Relaxed structures: Zr4AuAg

In Zr4AuAg, a fraction x of the Zr atoms was replaced by Ti. Every composition used one cell of 12 atoms with 8 of these sites, and the atoms and the lattice relaxed.

Zr4AuAg (P4/mmm), relaxed in PBEsol (Quantum ESPRESSO):
{"group": "P4/mmm", "cell": {"a": 3.236, "c": 11.754}, "sites": [["Ag", "1a", 0, 0, 0], ["Au", "1d", 0.5, 0.5, 0.5], ["Zr", "2g", 0, 0, 0.3409], ["Zr", "2h", 0.5, 0.5, 0.1634]]}

Zr5Ti3Au2Ag2 (Imm2), relaxed in PBEsol (Quantum ESPRESSO):
{"group": "Imm2", "cell": {"a": 4.415, "b": 4.416, "c": 23.505}, "sites": [["Ag", "2a", 0, 0, 0.0025], ["Ag", "2a", 0, 0, 0.5024], ["Au", "2b", 0, 0.5, 0.2448], ["Au", "2b", 0, 0.5, 0.7446], ["Ti", "2a", 0, 0, 0.1659], ["Ti", "2b", 0, 0.5, 0.0869], ["Ti", "2b", 0, 0.5, 0.4176], ["Zr", "2a", 0, 0, 0.3308], ["Zr", "2a", 0, 0, 0.6686], ["Zr", "2a", 0, 0, 0.8317], ["Zr", "2b", 0, 0.5, 0.5824], ["Zr", "2b", 0, 0.5, 0.9218]]}

Zr3Ti5Au2Ag2 (Imm2), relaxed in PBEsol (Quantum ESPRESSO):
{"group": "Imm2", "cell": {"a": 4.31, "b": 4.313, "c": 23.374}, "sites": [["Ag", "2a", 0, 0, 0.0058], ["Ag", "2a", 0, 0, 0.5059], ["Au", "2b", 0, 0.5, 0.2478], ["Au", "2b", 0, 0.5, 0.7468], ["Ti", "2a", 0, 0, 0.1617], ["Ti", "2a", 0, 0, 0.8336], ["Ti", "2b", 0, 0.5, 0.0838], ["Ti", "2b", 0, 0.5, 0.4161], ["Ti", "2b", 0, 0.5, 0.5831], ["Zr", "2a", 0, 0, 0.3296], ["Zr", "2a", 0, 0, 0.666], ["Zr", "2b", 0, 0.5, 0.9198]]}

ZrTi7Au2Ag2 (I4mm), relaxed in PBEsol (Quantum ESPRESSO):
{"group": "I4mm", "cell": {"a": 4.224, "c": 22.977}, "sites": [["Ag", "2a", 0, 0, 0.003], ["Ag", "2a", 0, 0, 0.5033], ["Au", "4b", 0, 0.5, 0.2432], ["Ti", "2a", 0, 0, 0.1644], ["Ti", "2a", 0, 0, 0.665], ["Ti", "2a", 0, 0, 0.8357], ["Ti", "4b", 0, 0.5, 0.0866], ["Ti", "4b", 0, 0.5, 0.4185], ["Zr", "2a", 0, 0, 0.332]]}

Ti4AuAg (P4/mmm), relaxed in r2SCAN (VASP):
{"group": "P4/mmm", "cell": {"a": 2.982, "c": 11.5}, "sites": [["Ag", "1a", 0, 0, 0], ["Au", "1d", 0.5, 0.5, 0.5], ["Ti", "2g", 0, 0, 0.3332], ["Ti", "2h", 0.5, 0.5, 0.1722]]}
